Relaxed structures: AgAuSn

In AgAuSn, every Au atom was replaced by Pd or In. Each began in the structure of AgAuSn, and the atoms and the lattice relaxed within its symmetry.

AgAuSn (R-3m), relaxed in PBEsol:
{"group": "R-3m", "cell": {"a": 4.525, "c": 21.359}, "sites": [["Ag", "3a", 0, 0, 0], ["Ag", "3b", 0, 0, 0.5], ["Au", "6c", 0, 0, 0.1264], ["Sn", "6c", 0, 0, 0.2637]]}

AgPdSn (R-3m), relaxed in PBEsol:
{"group": "R-3m", "cell": {"a": 4.357, "c": 21.531}, "sites": [["Ag", "3a", 0, 0, 0], ["Ag", "3b", 0, 0, 0.5], ["Pd", "6c", 0, 0, 0.1248], ["Sn", "6c", 0, 0, 0.2571]]}

AgInSn (R-3m), unstable to distortion according to a learned potential, relaxed in PBEsol:
{"group": "R-3m", "cell": {"a": 4.523, "c": 24.242}, "sites": [["Ag", "3a", 0, 0, 0], ["Ag", "3b", 0, 0, 0.5], ["In", "6c", 0, 0, 0.1228], ["Sn", "6c", 0, 0, 0.2865]]}

AgInSn (R-3m), held on the lattice of AgAuSn, relaxed in r2SCAN:
{"group": "R-3m", "cell": {"a": 4.57, "c": 21.692}, "sites": [["Ag", "3a", 0, 0, 0], ["Ag", "3b", 0, 0, 0.5], ["In", "6c", 0, 0, 0.1281], ["Sn", "6c", 0, 0, 0.2868]]}

AgInSn (R-3m), held on the lattice of AgAuSn, relaxed in PBEsol:
{"group": "R-3m", "cell": {"a": 4.525, "c": 21.359}, "sites": [["Ag", "3a", 0, 0, 0], ["Ag", "3b", 0, 0, 0.5], ["In", "6c", 0, 0, 0.1282], ["Sn", "6c", 0, 0, 0.286]]}
